Crystal record: Rh3NiCu2 (P4mm)

Rh3NiCu2 was built from Co3NiCu2 (P4mm; itself made from Co by substitution) by replacing Co by Rh.

We optimised the atoms and lattice with plane-wave r2SCAN in VASP, keeping the symmetry. We then ran PBEsol+SOC (VASP) on the result. For comparison we relaxed it with the machine-learned potential PET-OMat-S.

Computing times, on virtual CPUs of a shared Intel Xeon server
Method | k-points | One run
r2SCAN (VASP) | 15×15×4 | not given
r2SCAN (GPAW) | 15×15×4 | 3.3 min on 8 CPUs
PBEsol+SOC (VASP) | 15×15×4 | not given
r2SCAN-L (VASP) | 15×15×4 | not given
revTPSS (VASP) | 15×15×4 | not given
PET-OMat-S | n/a | under 1 s on 1 CPU
One run is the wall time to compute the 6-atom cell from scratch, at fixed geometry with those k-points, plus any analysis of its bands, orbitals and charges, which differs between methods.

The properties listed below are for a state with no moment on Ni. The density of states is a broadened average over interpolated bands, and can be 20% or more from the value at the Fermi level itself.

Tetragonal, P4mm (No. 99), with a = 2.673 Å, c = 10.548 Å
Rh 1a (0, 0, 0.9989), 1b (1/2, 1/2, 0.4960), 1a (0, 0, 0.6730)
Ni 1b (1/2, 1/2, 0.8381)
Cu 1b (1/2, 1/2, 0.1702), 1a (0, 0, 0.3239)

At 0 K, PET-OMat-S finds no imaginary vibration at the zone centre. In r2SCAN it is unstable against its elements.

Property | r2SCAN | PBEsol+SOC | PET-OMat-S
Formation energy (eV/atom) | 0.057 | n/a | 0.051
Volume per atom (Å³) | 12.56 | n/a | 12.88
Bulk modulus (GPa) | n/a | n/a | 192
Density of states at E_F (states/eV per atom) | 1.19 | 1.29 | n/a

It has no band gap in r2SCAN, and the states at the Fermi level are mainly Rh d and Ni d.